Trigonal Y4GaAlAs6 from first principles

Y4GaAlAs6 was modelled from In4GaAlN6 (P3m1; itself made from InN by substitution) by replacing N by As, then replacing In by Y.

The geometry is from PBEsol (GPAW, 550 eV cutoff) under symmetry constraints. Single-point runs followed with the hybrid HSE03 (our DFT code). Values from the machine-learned potential MACE-MPA-0 follow a separate relaxation.

Computing times, on virtual CPUs of a shared Intel Xeon (Granite Rapids) server
Method | k-points | One run
PBEsol (GPAW) | 9×9×2 | not given
r2SCAN (our DFT code) | 9×9×2 | 3.5 min on 2 CPUs
HSE03 (our DFT code) | 5×5×1 | 4.9 min on 2 CPUs
MACE-MPA-0 | n/a | under 1 s on 1 CPU
One run is the wall time to compute the 12-atom cell from scratch, at fixed geometry with those k-points, plus any analysis of its bands, orbitals and charges, which differs between methods.

A machine-learned potential finds that this structure, once disturbed, distorts and gains at least 239 meV per atom.

data_Y4GaAlAs6
_symmetry_space_group_name_H-M 'P3m1'
_symmetry_Int_Tables_number 156
_cell_length_a 4.314
_cell_length_b 4.314
_cell_length_c 21.814
_cell_angle_alpha 90
_cell_angle_beta 90
_cell_angle_gamma 120
loop_
_atom_site_label
_atom_site_fract_x
_atom_site_fract_y
_atom_site_fract_z
As1 0.3333 0.6667 0.2996
As2 0 0 0.1234
As3 0.3333 0.6667 0.6279
As4 0 0 0.4788
As5 0.3333 0.6667 0.9468
As6 0 0 0.771
Al1 0 0 0.6589
Ga1 0.3333 0.6667 0.5137
Y1 0.3333 0.6667 0.1732
Y2 0 0 0.997
Y3 0 0 0.3495
Y4 0.3333 0.6667 0.8202

Property | PBEsol | HSE03 | MACE-MPA-0
Band gap (eV) | 0.55 | 1.03 | n/a
Formation energy (eV/atom) | −0.702 | n/a | −0.751
Volume per atom (Å³) | 29.29 | n/a | 30.62

In PBEsol the gap is direct; the valence edge is mainly As p; the conduction edge is mainly Ga s and As s. r2SCAN in our DFT code disagrees on the formation energy, giving −0.958 eV/atom.

At 0 K, MACE-MPA-0 finds a vibration that is very soft or unstable.